Relaxed structures: MoAl12

A uniaxial stress strained MoAl12 along [111]. Positive strain is tensile. The atoms and the rest of the lattice relaxed, so that the only stress is the imposed one.

MoAl12 (Im-3), -1% uniaxial strain along [111], relaxed in PBEsol (VASP):
{"group": "R-3", "cell": {"a": 10.686, "c": 6.461}, "sites": [["Al", "18f", 0.0213, 0.1653, 0.6705], ["Al", "18f", 0.0414, 0.2674, 0.0831], ["Mo", "3a", 0, 0, 0]]}

MoAl12 (Im-3), -2% uniaxial strain along [111], relaxed in PBEsol (VASP):
{"group": "R-3", "cell": {"a": 10.717, "c": 6.396}, "sites": [["Al", "18f", 0.0219, 0.1662, 0.6703], ["Al", "18f", 0.0418, 0.2673, 0.0842], ["Mo", "3a", 0, 0, 0]]}

MoAl12 (Im-3), -3% uniaxial strain along [111], relaxed in PBEsol (VASP):
{"group": "R-3", "cell": {"a": 10.751, "c": 6.331}, "sites": [["Al", "18f", 0.0226, 0.1672, 0.6702], ["Al", "18f", 0.0422, 0.2672, 0.0854], ["Mo", "3a", 0, 0, 0]]}

MoAl12 (Im-3), -3% uniaxial strain along [111], other dimensions held, relaxed in PBEsol (VASP):
{"group": "R-3", "cell": {"a": 10.658, "c": 6.331}, "sites": [["Al", "18f", 0.0217, 0.1668, 0.6701], ["Al", "18f", 0.0423, 0.2676, 0.0856], ["Mo", "3a", 0, 0, 0]]}
